Relaxed structures from a DFT study of interstitial Cl in ZrO2 (P21/c)

They can include metastable forms and reference structures, such as a clean host or a free molecule. Learned potentials proposed many of the starting structures, and made any amorphous part.

A periodic cell (ClO96Zr48, atomic moments summing to 0.9 μB), relaxed in r2SCAN:
145
Lattice="-4.2916 10.4506 -5.2504 -4.2916 -10.4506 -5.2504 -6.8758 0 10.5295" pbc="T T T"
Zr -7.819 0.225 -8.914
O -8.855 -1.311 -7.73
O -6.912 -4.301 -7.08
O -6.902 0.869 -7.108
Zr -10.398 -0.215 -6.728
Zr -8.09 2.403 -6.358
Zr -8.112 -2.809 -6.336
O -6.359 3.485 -6.091
O -6.445 -1.647 -5.921
O -4.542 -3.912 -5.379
O -9.672 1.275 -5.358
O -4.534 1.269 -5.35
O -4.53 6.5 -5.365
O -4.573 -9.201 -5.346
O -9.221 -1.264 -5.118
O -7.336 1.735 -4.452
O -7.354 -3.488 -4.425
O -7.361 6.971 -4.42
Zr -5.627 -7.592 -4.154
Zr -10.789 -2.393 -4.122
Zr -5.622 -2.389 -4.111
Zr -5.617 2.839 -4.148
Zr -5.638 8.057 -4.147
Zr -8.542 -5 -3.711
Zr -3.389 -4.983 -3.738
Zr -8.53 0.216 -3.723
Zr -3.381 0.231 -3.713
Zr -8.544 5.442 -3.713
Zr -3.388 5.454 -3.741
O -11.933 -0.808 -3.478
O -6.804 -6.086 -3.436
O -6.806 -0.872 -3.398
O -6.802 4.362 -3.444
O -5.008 -9.087 -2.712
O -10.119 -3.885 -2.718
O -4.96 -3.881 -2.727
O -10.102 1.338 -2.743
O -4.958 1.357 -2.731
O -4.953 6.588 -2.741
O -4.465 -6.56 -2.519
O -9.609 -1.347 -2.519
O -4.471 -1.34 -2.498
O -9.622 3.881 -2.502
O -4.474 3.896 -2.512
O -7.776 -4.362 -1.794
O -2.641 -4.347 -1.8
O -12.942 0.89 -1.788
O -7.772 0.882 -1.805
O -2.635 0.873 -1.797
O -7.791 6.095 -1.79
Zr -6.048 -5.447 -1.514
Zr -11.192 -0.231 -1.547
Zr -6.051 -0.213 -1.504
Zr -6.047 5.019 -1.516
Zr -8.957 -2.825 -1.096
Zr -3.822 -2.828 -1.088
O -12.23 -2.006 -1.054
Zr -8.946 2.404 -1.095
Zr -3.816 2.405 -1.097
Zr -8.984 7.619 -1.084
O -7.231 -6.971 -0.811
O -7.217 -1.754 -0.809
O -2.082 -1.742 -0.814
O -7.215 3.497 -0.806
O -2.094 3.503 -0.823
O -7.252 8.692 -0.803
O -10.516 -3.998 -0.088
O -5.389 -3.962 -0.098
O -10.449 1.307 -0.135
O -5.384 1.278 -0.103
O -10.557 6.499 -0.099
O -5.389 6.511 -0.108
O -10.06 -6.506 0.139
O -4.894 -6.5 0.115
O -9.984 -1.311 0.106
O -4.908 -1.264 0.13
O -10.077 3.962 0.132
O -4.896 3.973 0.12
O -8.22 -8.689 0.836
O -8.206 -3.494 0.838
Cl -12.384 -0.113 0.753
O -8.184 1.741 0.839
O -3.071 1.763 0.833
O -8.237 6.984 0.856
O -13.621 2.062 0.971
Zr -6.474 -7.628 1.107
Zr -11.594 -2.509 1.055
Zr -6.484 -2.395 1.12
Zr -6.471 2.837 1.113
Zr -11.693 2.866 1.147
Zr -9.371 -5.031 1.546
Zr -9.394 0.229 1.528
Zr -4.254 0.228 1.533
Zr -9.409 5.428 1.53
O -7.65 -6.101 1.827
O -7.67 -0.868 1.82
O -2.53 -0.855 1.809
O -7.655 4.361 1.802
O -12.769 4.472 1.801
O -13.163 -1.447 2.298
O -10.95 -3.885 2.521
O -5.826 -3.886 2.53
O -5.83 1.35 2.532
O -10.972 6.592 2.531
O -10.958 1.394 2.567
O -10.546 -1.326 2.743
O -10.495 -6.561 2.766
O -5.345 -1.345 2.756
O -10.509 3.891 2.76
O -5.338 3.884 2.755
O -10.481 9.122 2.764
O -8.65 -4.367 3.481
O -8.655 0.861 3.464
O -3.526 0.867 3.468
O -8.703 5.982 3.455
Zr -12.077 -5.421 3.745
Zr -6.913 -0.209 3.742
Zr -6.929 4.99 3.735
Zr -6.91 -5.45 3.751
Zr -12.054 -0.237 3.81
Zr -12.062 5.034 3.758
Zr -9.795 7.596 4.122
Zr -9.854 -8.025 4.198
Zr -9.825 -2.82 4.163
Zr -9.832 2.4 4.169
Zr -4.689 2.404 4.171
O -8.09 -6.997 4.444
O -8.101 -1.736 4.444
O -8.08 3.451 4.444
O -6.257 1.268 5.166
O -10.971 -6.427 5.364
O -10.926 -1.258 5.395
O -5.776 -1.26 5.384
O -10.92 3.96 5.391
O -10.908 9.173 5.409
O -9.024 6.885 5.99
O -9.099 -3.443 6.092
O -9.086 1.748 6.1
Zr -7.345 -2.382 6.371
Zr -7.35 2.83 6.382
Zr -5.114 0.24 6.798
O -8.525 -0.862 7.086
O -8.535 4.357 7.086
O -6.699 1.353 7.799
Zr -7.772 -0.222 9.008

A periodic cell (ClO96Zr48, charge +2, atomic moments summing to 0.9 μB), relaxed in r2SCAN:
145
Lattice="-4.2916 10.4506 -5.2504 -4.2916 -10.4506 -5.2504 -6.8758 0 10.5295" pbc="T T T"
Zr -7.882 0.124 -8.834
O -8.847 -1.341 -7.702
O -6.906 -4.323 -7.069
O -6.931 0.891 -7.1
Zr -10.419 -0.211 -6.718
Zr -8.102 -2.831 -6.319
Zr -8.114 2.407 -6.342
O -6.379 3.479 -6.052
O -6.41 -1.687 -5.996
O -4.523 -3.961 -5.367
O -9.67 1.268 -5.363
O -4.526 1.268 -5.366
O -4.565 6.459 -5.352
O -4.484 -9.198 -5.329
O -9.218 -1.27 -5.119
O -7.346 -3.49 -4.424
O -7.325 1.733 -4.449
O -7.39 6.945 -4.438
Zr -5.644 -7.614 -4.147
Zr -10.774 -2.408 -4.139
Zr -5.606 -2.403 -4.132
Zr -5.609 2.839 -4.135
Zr -5.698 8.023 -4.12
Zr -8.47 0.21 -3.763
Zr -8.543 -5.002 -3.714
Zr -3.379 -5.017 -3.723
Zr -3.381 0.214 -3.719
Zr -8.554 5.426 -3.713
Zr -3.387 5.435 -3.724
O -6.809 -6.094 -3.438
O -11.958 -0.893 -3.381
O -6.777 -0.878 -3.423
O -6.811 4.347 -3.428
O -10.042 1.34 -2.779
O -5.023 -9.103 -2.709
O -10.118 -3.87 -2.714
O -4.958 -3.898 -2.736
O -4.948 1.345 -2.732
O -4.951 6.573 -2.726
O -4.479 -6.581 -2.516
O -4.466 -1.353 -2.506
O -9.575 -1.348 -2.522
O -9.645 3.875 -2.505
O -4.471 3.889 -2.503
O -12.757 1.141 -2.006
O -7.788 -4.358 -1.793
O -2.635 -4.371 -1.815
O -7.767 0.869 -1.807
O -2.624 0.88 -1.803
O -7.786 6.103 -1.803
Zr -11.01 -0.125 -1.647
Zr -6.054 -5.45 -1.517
Zr -6.04 -0.222 -1.507
Zr -6.043 5.023 -1.518
Zr -8.953 -2.838 -1.084
Zr -3.833 -2.847 -1.106
Zr -8.899 2.426 -1.111
Zr -3.824 2.397 -1.094
Zr -8.988 7.611 -1.096
O -7.251 -6.961 -0.807
O -2.111 -1.757 -0.818
O -7.243 -1.736 -0.8
O -12.489 -1.646 -0.764
O -7.207 3.505 -0.792
O -2.079 3.484 -0.811
O -7.272 8.717 -0.782
O -5.414 -3.967 -0.107
O -10.562 -3.941 -0.091
O -10.457 1.339 -0.148
O -5.392 1.273 -0.103
O -10.555 6.505 -0.091
O -5.391 6.503 -0.099
Cl -12.882 -0.002 0.026
O -10.074 -6.49 0.136
O -4.914 -6.504 0.119
O -10.113 -1.254 0.098
O -4.913 -1.275 0.123
O -10.031 3.99 0.121
O -4.892 3.965 0.127
O -8.187 -8.765 0.763
O -8.226 -3.485 0.831
O -13.276 1.645 0.813
O -3.064 1.736 0.82
O -8.194 1.755 0.837
O -8.216 6.969 0.82
Zr -6.495 -7.621 1.087
Zr -6.481 -2.398 1.114
Zr -6.472 2.846 1.125
Zr -11.529 2.889 1.123
Zr -11.603 -2.477 1.165
Zr -9.383 -5.014 1.536
Zr -9.381 0.226 1.517
Zr -4.265 0.221 1.527
Zr -9.383 5.474 1.541
O -7.69 -6.13 1.838
O -7.681 -0.881 1.822
O -2.538 -0.869 1.826
O -7.67 4.37 1.835
O -12.837 4.285 1.852
O -13.01 -1.143 2.054
O -10.968 -3.897 2.539
O -5.834 -3.89 2.523
O -10.995 1.325 2.495
O -5.839 1.352 2.526
O -11 6.564 2.54
O -10.531 -1.346 2.743
O -10.504 -6.556 2.759
O -5.357 -1.346 2.752
O -10.472 3.886 2.758
O -5.347 3.897 2.756
O -10.479 9.124 2.804
O -8.665 0.865 3.449
O -3.528 0.877 3.442
O -8.635 6.164 3.446
O -8.646 -4.347 3.452
Zr -6.917 -5.436 3.743
Zr -6.924 -0.215 3.738
Zr -6.926 5.016 3.742
Zr -12.089 -5.439 3.763
Zr -12.059 -0.22 3.787
Zr -12.089 4.975 3.757
Zr -9.869 -7.976 4.133
Zr -9.82 -2.831 4.179
Zr -9.827 2.387 4.171
Zr -4.699 2.402 4.151
Zr -9.943 7.56 4.176
O -8.126 -6.916 4.514
O -8.108 -1.732 4.463
O -8.108 3.496 4.458
O -6.265 1.271 5.16
O -10.91 -6.511 5.389
O -10.917 -1.272 5.389
O -5.78 -1.269 5.386
O -10.918 3.945 5.39
O -11.016 9.111 5.447
O -9.053 6.913 6.034
O -9.073 -3.497 6.091
O -9.074 1.731 6.085
Zr -7.354 -2.388 6.378
Zr -7.361 2.829 6.37
Zr -5.122 0.22 6.763
O -8.517 -0.867 7.1
O -8.535 4.345 7.098
O -6.651 1.345 7.805
Zr -7.8 -0.228 9.032

A periodic cell (ClO48Zr24, charge -1), relaxed in r2SCAN:
73
Lattice="6.0144 -5.2253 -5.2696 6.0144 5.2253 -5.2696 3.4302 0 10.5104" pbc="T T T"
O 8.569 0.883 -7.068
Zr 10.27 -0.199 -6.798
O 9.092 -1.748 -6.127
O 10.943 1.294 -5.434
O 6.214 -1.251 -5.184
O 11.421 -1.282 -5.182
O 6.274 3.969 -5.219
O 8.107 -3.468 -4.511
O 8.088 1.759 -4.538
Zr 9.832 -2.384 -4.198
Zr 9.812 2.825 -4.232
Zr 6.895 0.243 -3.834
Zr 12.071 0.231 -3.795
O 8.621 -0.887 -3.522
O 5.378 -3.88 -2.785
O 10.472 1.345 -2.832
O 5.319 1.362 -2.81
O 5.827 -1.33 -2.561
O 5.855 3.919 -2.583
O 10.93 -1.339 -2.526
O 7.703 0.938 -2.028
O 7.728 -4.294 -1.883
O 2.48 0.83 -1.859
O 12.812 0.89 -1.921
Zr 4.216 -0.204 -1.607
Zr 9.372 -0.194 -1.598
Zr 14.565 -0.187 -1.615
Zr 6.51 -2.812 -1.161
Zr 6.492 2.382 -1.229
O 3.075 -1.751 -0.903
O 8.206 3.528 -0.927
O 8.148 -1.635 -0.803
O 4.879 1.291 -0.196
O 10.09 1.271 -0.231
O 5.362 -1.234 0.042
O 10.455 -1.242 0.115
O 7.339 1.516 0.418
O 7.181 -3.402 0.792
O 12.388 1.747 0.765
Zr 8.96 2.825 0.975
Zr 8.915 -2.343 1.14
Zr 5.995 0.216 1.368
Zr 0.935 0.233 1.473
Zr 11.232 0.216 1.486
O 2.665 -0.839 1.745
O 7.812 4.439 1.672
O 7.679 -0.807 1.904
O 12.985 -0.784 1.863
O 9.82 1.374 2.379
O 9.62 -3.852 2.457
O 4.559 1.328 2.461
O 4.963 -1.367 2.651
O 10.049 -1.31 2.738
O 10.094 3.909 2.654
Cl 7.431 1.974 2.833
Zr 3.453 -0.192 3.689
Zr 8.323 -0.219 3.837
Zr 10.772 2.407 4.043
Zr 5.615 -2.84 4.081
Zr 10.776 -2.818 4.055
Zr 5.555 2.445 4.315
O 7.445 -1.94 4.365
O 6.307 0.409 4.461
O 7.21 3.797 4.638
O 9.225 -3.961 5.087
O 3.91 1.337 5.139
O 9.163 1.314 5.089
O 4.488 -1.301 5.309
Zr 8.125 -2.442 6.323
O 6.23 2.048 6.313
Zr 8.1 2.934 6.35
Zr 5.267 0.242 6.611
O 6.965 -0.852 6.966

A periodic cell (ClO48Zr24, charge +1), relaxed in r2SCAN:
73
Lattice="6.0144 -5.2253 -5.2696 6.0144 5.2253 -5.2696 3.4302 0 10.5104" pbc="T T T"
O 8.508 0.898 -7.091
Zr 10.224 -0.176 -6.817
Zr 7.345 -2.819 -6.396
Zr 7.34 2.424 -6.388
O 9.048 -1.705 -6.076
O 10.945 1.316 -5.427
O 6.256 -1.252 -5.216
O 11.364 -1.202 -5.175
O 6.26 3.954 -5.155
O 8.035 -3.439 -4.42
O 8.103 1.747 -4.449
Zr 9.776 -2.394 -4.155
Zr 9.827 2.835 -4.192
Zr 6.895 0.201 -3.857
Zr 12.109 0.262 -3.78
O 8.635 -0.818 -3.427
O 5.335 -3.917 -2.779
O 5.419 1.342 -2.756
O 10.502 1.338 -2.78
O 5.796 -1.431 -2.65
O 11.053 -1.352 -2.567
O 5.792 3.892 -2.518
O 7.629 -4.446 -1.814
O 2.519 0.882 -1.821
O 12.799 0.865 -1.832
O 7.86 1.059 -1.839
Zr 9.607 -0.293 -1.571
Zr 4.229 -0.194 -1.583
Zr 14.543 -0.201 -1.56
Zr 6.533 -2.891 -1.195
O 8.469 -1.989 -0.973
Zr 6.368 2.554 -1.019
Cl 6.914 0 -0.852
O 3.085 -1.729 -0.827
O 8.179 3.497 -0.815
O 10.045 1.236 -0.136
O 4.748 1.353 -0.071
O 10.623 -1.275 0.084
O 5.435 -1.233 0.084
O 7.229 -3.425 0.779
O 12.369 1.756 0.791
O 7.103 1.97 0.964
Zr 8.991 -2.408 1.057
Zr 8.948 2.848 1.102
Zr 0.9 0.198 1.505
Zr 11.2 0.232 1.504
Zr 6.033 0.286 1.592
O 7.801 -0.838 1.749
O 2.645 -0.869 1.795
O 12.936 -0.86 1.779
O 7.845 4.459 1.764
O 9.635 -3.865 2.495
O 9.615 1.362 2.489
O 4.448 1.359 2.563
O 4.963 -1.339 2.719
O 10.127 -1.337 2.692
O 10.119 3.892 2.723
O 6.8 0.84 3.466
Zr 3.391 -0.236 3.735
Zr 8.552 -0.228 3.676
Zr 5.621 -2.815 4.145
Zr 5.642 2.372 4.172
O 7.363 -1.754 4.392
O 7.381 3.465 4.409
O 9.195 -3.954 5.107
O 9.21 1.269 5.102
O 4.084 1.22 5.169
O 4.522 -1.296 5.352
O 6.395 1.738 6.077
Zr 8.102 -2.416 6.31
Zr 8.104 2.838 6.346
Zr 5.184 0.206 6.77
O 6.924 -0.86 7.036

A periodic cell (ClO48Zr24, charge +1), relaxed in r2SCAN:
73
Lattice="6.0144 -5.2253 -5.2696 6.0144 5.2253 -5.2696 3.4302 0 10.5104" pbc="T T T"
Cl 9.174 -1.771 -7.657
O 8.638 0.855 -7.135
Zr 10.466 0.027 -6.767
Zr 7.407 2.371 -6.393
O 8.849 -1.782 -5.89
O 10.982 1.336 -5.317
O 11.334 -1.237 -5.174
O 6.338 3.909 -5.183
O 6.209 -1.309 -5.089
O 8.138 1.705 -4.458
O 8.057 -3.517 -4.361
Zr 9.843 -2.446 -4.089
Zr 9.837 2.842 -4.134
Zr 6.957 0.179 -3.71
Zr 12.086 0.216 -3.709
O 8.663 -0.91 -3.412
O 5.392 1.336 -2.753
O 5.375 -3.825 -2.696
O 10.491 1.336 -2.732
O 11.003 -1.368 -2.517
O 5.827 -1.325 -2.477
O 5.857 3.915 -2.521
O 12.775 0.785 -1.752
O 7.685 0.855 -1.783
O 7.629 -4.396 -1.729
O 2.458 0.844 -1.746
Zr 14.522 -0.294 -1.533
Zr 4.241 -0.197 -1.505
Zr 9.434 -0.216 -1.521
Zr 6.559 -2.755 -1.061
Zr 6.496 2.4 -1.103
O 3.11 -1.769 -0.817
O 8.279 -1.756 -0.802
O 8.231 3.452 -0.815
O 4.876 1.306 -0.113
O 10.055 1.259 -0.101
O 10.584 -1.276 0.129
O 5.396 -1.237 0.127
O 12.325 1.818 0.843
O 7.225 -3.426 0.896
O 7.192 1.79 0.852
Zr 8.978 -2.4 1.143
Zr 8.966 2.822 1.114
O 13.123 -0.744 1.236
Zr 6.057 0.213 1.535
Zr 11.202 0.247 1.461
Zr 0.916 0.168 1.562
O 2.644 -0.878 1.844
O 7.791 -0.827 1.768
O 7.813 4.397 1.768
O 9.668 1.317 2.512
O 9.584 -3.929 2.552
O 4.456 1.329 2.558
O 10.128 3.851 2.721
O 4.96 -1.353 2.756
O 9.998 -1.394 2.788
O 6.752 0.779 3.467
Zr 8.513 -0.237 3.724
Zr 3.382 -0.222 3.778
Zr 10.575 -2.945 4.243
Zr 5.619 -2.822 4.155
Zr 5.64 2.361 4.167
O 7.491 3.254 4.247
O 7.378 -1.804 4.425
O 9.273 1.214 5.118
O 9.118 -4.037 5.212
O 4.045 1.266 5.197
O 4.532 -1.269 5.38
O 6.423 1.701 6.048
Zr 8.24 2.716 6.233
Zr 8.068 -2.364 6.396
Zr 5.176 0.214 6.811
O 6.93 -0.839 7.083

A periodic cell (ClO48Zr24, atomic moments summing to 0.9 μB), relaxed in r2SCAN:
73
Lattice="6.0144 -5.2253 -5.2696 6.0144 5.2253 -5.2696 3.4302 0 10.5104" pbc="T T T"
O 8.526 0.855 -7.035
Zr 10.268 -0.233 -6.779
Zr 7.359 -2.923 -6.371
Zr 7.324 2.385 -6.354
O 9.055 -1.769 -6.018
O 10.892 1.246 -5.341
O 11.44 -1.302 -5.166
O 6.208 -1.237 -5.126
O 6.218 3.962 -5.12
O 8.017 1.78 -4.418
Zr 9.965 -2.541 -4.293
Zr 9.806 2.809 -4.114
Zr 12.058 0.197 -3.722
Zr 6.838 0.261 -3.743
O 8.864 -0.515 -3.641
Cl 7.767 -2.378 -3.201
O 5.328 1.355 -2.761
O 5.313 -3.904 -2.704
O 10.49 1.328 -2.709
O 10.929 -1.4 -2.541
O 5.809 3.858 -2.519
O 5.616 -1.275 -2.4
O 2.586 1.045 -2.086
O 7.663 0.815 -1.826
O 12.808 0.851 -1.805
O 7.579 -4.524 -1.667
Zr 4.107 -0.187 -1.471
Zr 9.425 -0.208 -1.478
Zr 14.54 -0.223 -1.517
Zr 6.542 2.376 -1.142
Zr 6.444 -2.821 -1.027
O 3.005 -1.73 -0.759
O 8.261 3.392 -0.78
O 8.157 -1.637 -0.666
O 5.022 1.261 -0.151
O 10.062 1.232 -0.094
O 10.558 -1.295 0.122
O 5.339 -1.302 0.182
O 2.422 1.092 0.368
O 7.256 1.701 0.834
O 12.391 1.693 0.83
O 7.207 -3.482 0.865
Zr 8.97 -2.399 1.129
Zr 8.957 2.803 1.138
Zr 0.941 0.179 1.542
Zr 6.087 0.162 1.543
Zr 11.197 0.188 1.553
O 7.77 4.336 1.825
O 2.577 -1.01 1.95
O 7.776 -0.929 1.892
O 12.899 -0.925 1.853
O 9.604 -3.916 2.526
O 4.484 1.266 2.488
O 9.629 1.315 2.527
O 4.965 -1.377 2.782
O 10.114 -1.377 2.761
O 10.096 3.879 2.767
O 6.817 0.857 3.434
Zr 3.367 -0.266 3.774
Zr 8.536 -0.25 3.763
Zr 5.616 2.36 4.126
Zr 5.624 -2.846 4.187
O 7.329 3.491 4.435
O 7.33 -1.749 4.495
O 4.011 1.27 5.133
O 9.172 1.279 5.136
O 9.235 -3.93 5.182
O 4.513 -1.301 5.388
O 6.389 1.684 5.964
Zr 8.069 -2.391 6.423
Zr 8.071 2.822 6.356
Zr 5.161 0.222 6.732
O 6.816 -0.933 7.101

A periodic cell (ClO48Zr24, charge +3), relaxed in HSE06:
73
Lattice="6.0144 -5.2253 -5.2696 6.0144 5.2253 -5.2696 3.4302 0 10.5104" pbc="T T T"
Zr 10.565 -0.187 -6.915
O 8.606 0.831 -6.947
Zr 7.28 2.489 -6.374
O 9.015 -1.619 -6.056
O 11.047 1.295 -5.431
Cl 8.607 -0.038 -5.264
O 11.412 -1.29 -5.205
O 6.274 3.922 -5.168
O 6.166 -1.322 -5.109
O 8.167 -3.498 -4.495
O 8.183 1.607 -4.471
Zr 9.945 -2.539 -4.16
Zr 12.113 0.215 -3.771
O 8.611 -0.859 -3.619
Zr 6.648 0.175 -3.633
O 5.425 -3.904 -2.785
O 10.505 1.318 -2.793
O 5.272 1.356 -2.706
O 10.912 -1.375 -2.558
O 5.929 3.846 -2.564
O 5.778 -1.343 -2.487
O 7.709 -4.374 -1.858
O 7.655 0.834 -1.883
O 12.814 0.863 -1.858
O 2.509 0.912 -1.813
Zr 14.519 -0.223 -1.568
Zr 4.176 -0.233 -1.485
Zr 9.443 -0.177 -1.536
Zr 6.578 -2.822 -1.114
Zr 6.552 2.362 -1.089
O 8.276 -1.722 -0.877
O 3.034 -1.754 -0.776
O 8.246 3.46 -0.813
O 10.072 1.238 -0.134
O 4.925 1.272 -0.102
O 5.407 -1.261 0.119
O 10.574 -1.266 0.108
O 7.297 -3.489 0.782
O 7.275 1.702 0.787
O 12.374 1.69 0.839
Zr 3.929 -2.373 1.108
Zr 9.001 -2.411 1.077
Zr 8.991 2.817 1.093
Zr 1.011 0.2 1.486
Zr 6.127 0.183 1.538
Zr 11.206 0.152 1.517
O 2.68 -0.932 1.813
O 7.832 -0.895 1.824
O 7.774 4.315 1.809
O 12.989 -0.871 1.857
O 9.631 -3.889 2.492
O 4.532 1.296 2.513
O 9.725 1.34 2.53
O 4.995 -1.372 2.748
O 10.1 3.892 2.73
O 10.137 -1.355 2.764
O 6.854 0.877 3.43
Zr 3.411 -0.25 3.742
Zr 8.533 -0.244 3.739
Zr 10.686 -2.889 4.13
Zr 5.632 -2.846 4.16
Zr 5.639 2.375 4.152
O 7.334 -1.766 4.456
O 7.35 3.493 4.454
O 9.221 -3.997 5.12
O 4.079 1.256 5.129
O 9.223 1.259 5.175
O 4.536 -1.288 5.382
O 6.385 1.731 6.053
Zr 8.078 2.838 6.329
Zr 8.052 -2.427 6.353
Zr 5.203 0.219 6.77
O 6.919 -0.881 7.1

A periodic cell (ClO48Zr24, charge +2, net moment 1 μB), relaxed in HSE06:
73
Lattice="6.0144 -5.2253 -5.2696 6.0144 5.2253 -5.2696 3.4302 0 10.5104" pbc="T T T"
O 8.536 0.95 -7.134
Zr 10.187 -0.203 -6.754
O 9.018 -1.665 -5.996
O 10.93 1.298 -5.382
O 6.268 -1.3 -5.165
O 11.415 -1.232 -5.141
O 6.158 3.887 -5.091
O 8.21 -3.606 -4.508
O 8.18 1.664 -4.55
Zr 9.94 -2.343 -4.165
Zr 9.896 2.748 -4.139
Zr 7.01 0.202 -3.792
Zr 12.13 0.217 -3.735
Zr 6.719 -5.096 -3.6
O 8.662 -0.951 -3.413
O 5.441 1.331 -2.812
O 10.536 1.326 -2.763
O 5.298 -3.875 -2.723
O 5.884 -1.35 -2.555
O 10.999 -1.345 -2.528
O 5.742 3.894 -2.466
O 2.708 1.127 -2.01
O 7.677 -4.327 -1.885
O 7.734 0.909 -1.877
O 12.865 0.904 -1.847
Zr 4.46 -0.128 -1.678
Zr 9.416 -0.234 -1.527
Zr 14.546 -0.225 -1.518
Zr 6.514 -2.832 -1.098
Zr 6.578 2.417 -1.116
O 8.206 -1.714 -0.795
O 2.974 -1.621 -0.766
O 8.217 3.567 -0.745
O 5.025 1.338 -0.187
O 10.088 1.276 -0.14
Cl 2.586 -0.003 0.001
O 5.357 -1.259 0.067
O 10.539 -1.276 0.103
O 7.265 -3.507 0.774
O 7.295 1.729 0.779
O 12.422 1.712 0.758
Zr 8.976 -2.39 1.08
Zr 8.987 2.844 1.104
Zr 6.083 0.224 1.481
Zr 11.212 0.233 1.49
O 7.763 -0.905 1.81
O 12.894 -0.91 1.84
O 7.808 4.339 1.855
O 2.459 -1.129 2.002
O 9.684 -3.881 2.516
O 4.481 1.325 2.458
O 9.629 1.344 2.49
O 4.928 -1.345 2.716
O 10.093 -1.327 2.726
O 10.133 3.899 2.775
O 6.807 0.886 3.376
Zr 3.409 -0.213 3.74
Zr 8.499 -0.218 3.698
Zr 10.735 -2.751 4.101
Zr 10.688 2.342 4.128
Zr 5.627 2.381 4.128
Zr 5.638 -2.835 4.153
O 7.348 -1.719 4.458
O 7.319 3.496 4.453
O 9.213 1.231 5.104
O 4.05 1.265 5.131
O 9.257 -3.967 5.165
O 4.55 -1.265 5.372
O 6.398 1.657 5.974
Zr 8.1 -2.393 6.33
Zr 8.034 2.807 6.348
Zr 5.191 0.215 6.765
O 6.936 -0.9 7.119

A periodic cell (ClO48Zr24, charge +1), relaxed in HSE06:
73
Lattice="6.0144 -5.2253 -5.2696 6.0144 5.2253 -5.2696 3.4302 0 10.5104" pbc="T T T"
O 8.558 0.974 -7.168
Zr 10.196 -0.189 -6.749
O 9.005 -1.612 -5.972
O 10.932 1.315 -5.385
O 6.265 -1.314 -5.162
O 11.407 -1.213 -5.128
O 6.151 3.853 -5.066
O 8.192 1.61 -4.576
O 8.217 -3.579 -4.536
Zr 9.932 -2.332 -4.171
Zr 9.847 2.787 -4.105
Zr 7.001 0.188 -3.799
Zr 12.126 0.232 -3.734
O 8.64 -0.974 -3.381
O 8.415 3.933 -3.09
O 5.462 1.327 -2.831
O 10.54 1.331 -2.763
O 5.331 -3.891 -2.733
O 5.853 -1.337 -2.545
O 10.987 -1.334 -2.527
O 5.718 3.897 -2.448
O 2.757 1.28 -2.179
O 7.707 -4.3 -1.902
O 7.764 0.942 -1.898
O 12.886 0.947 -1.866
Zr 4.395 -0.079 -1.7
Zr 9.414 -0.235 -1.523
Zr 14.544 -0.229 -1.492
Zr 6.489 -2.823 -1.102
Zr 6.614 2.431 -1.128
O 8.176 -1.682 -0.777
O 2.972 -1.652 -0.741
O 8.148 3.658 -0.592
O 5.035 1.374 -0.214
O 10.098 1.28 -0.141
Cl 2.591 -0.002 0.001
O 10.53 -1.281 0.104
O 5.341 -1.245 0.076
O 7.288 -3.542 0.742
O 7.332 1.681 0.738
O 12.452 1.681 0.739
Zr 8.972 -2.393 1.073
Zr 8.984 2.863 1.141
Zr 6.084 0.23 1.454
Zr 11.214 0.234 1.486
Zr 0.775 0.077 1.692
O 7.741 -0.947 1.829
O 12.862 -0.943 1.861
O 7.763 4.295 1.932
O 4.489 1.322 2.434
O 9.679 -3.892 2.5
O 9.641 1.333 2.49
O 4.931 -1.333 2.73
O 10.088 -1.332 2.726
O 10.125 3.903 2.797
O 6.85 0.929 3.303
Zr 3.383 -0.26 3.748
Zr 8.502 -0.233 3.697
Zr 10.78 -2.789 4.068
Zr 10.697 2.331 4.134
Zr 5.63 2.362 4.093
Zr 5.641 -2.834 4.159
O 7.325 -1.684 4.49
O 7.283 3.544 4.494
O 9.22 1.215 5.09
O 4.062 1.276 5.117
O 9.276 -3.979 5.155
O 4.537 -1.278 5.384
O 6.463 1.573 5.831
Zr 8.124 -2.403 6.335
Zr 8.003 2.796 6.358
Zr 5.216 0.258 6.755
O 6.907 -0.926 7.133

A periodic cell (ClO48Zr24, net moment 1 μB), relaxed in HSE06:
73
Lattice="6.0144 -5.2253 -5.2696 6.0144 5.2253 -5.2696 3.4302 0 10.5104" pbc="T T T"
O 8.473 0.763 -7.11
Zr 10.221 -0.234 -6.791
Zr 7.32 -2.801 -6.359
Zr 7.388 2.375 -6.43
O 9.088 -1.787 -6.1
O 10.974 1.237 -5.402
O 6.207 -1.209 -5.2
O 11.374 -1.27 -5.137
O 6.274 3.961 -5.147
O 8.16 1.682 -4.577
O 7.857 -3.174 -4.355
Zr 9.893 2.716 -4.264
Zr 9.781 -2.353 -4.152
Zr 6.921 0.245 -3.783
Zr 12.1 0.194 -3.756
Zr 6.776 -4.991 -3.69
O 8.698 -0.777 -3.484
O 8.328 3.801 -3.023
O 5.369 1.351 -2.796
O 10.547 1.359 -2.796
O 5.31 -3.862 -2.74
O 5.855 -1.331 -2.571
O 10.97 -1.312 -2.52
O 5.751 3.91 -2.502
O 7.716 -4.352 -1.909
O 7.706 0.935 -1.878
O 2.526 0.896 -1.836
O 12.837 0.882 -1.843
Zr 4.274 -0.231 -1.59
Zr 9.407 -0.188 -1.556
Zr 14.563 -0.22 -1.551
Zr 6.518 -2.819 -1.14
O 3.223 -1.99 -1.074
Zr 6.515 2.417 -1.119
O 8.24 -1.733 -0.862
O 8.172 3.595 -0.692
O 5.035 1.3 -0.189
O 10.082 1.291 -0.168
O 5.482 -1.316 0.061
O 10.536 -1.264 0.091
Cl 3.097 -0.106 0.719
O 7.278 -3.519 0.753
O 7.296 1.717 0.787
O 12.382 1.776 0.794
Zr 8.972 -2.391 1.077
Zr 8.99 2.84 1.101
Zr 6.071 0.232 1.49
Zr 11.223 0.208 1.477
O 7.773 -0.882 1.79
O 12.948 -0.859 1.758
O 7.787 4.327 1.85
O 9.63 -3.879 2.497
O 9.651 1.346 2.472
O 4.518 1.407 2.522
O 4.911 -1.315 2.708
O 10.097 -1.347 2.709
O 10.133 3.892 2.723
O 6.814 0.883 3.409
Zr 8.54 -0.196 3.693
Zr 3.416 -0.229 3.776
Zr 5.645 -2.821 4.128
Zr 5.629 2.412 4.133
O 7.352 -1.733 4.409
O 7.366 3.488 4.427
O 9.164 -3.964 5.134
O 4.062 1.273 5.141
O 9.215 1.298 5.098
O 4.541 -1.254 5.36
O 6.375 1.763 6.043
Zr 8.103 -2.361 6.325
Zr 8.108 2.826 6.322
Zr 5.201 0.249 6.782
O 6.956 -0.807 7.009
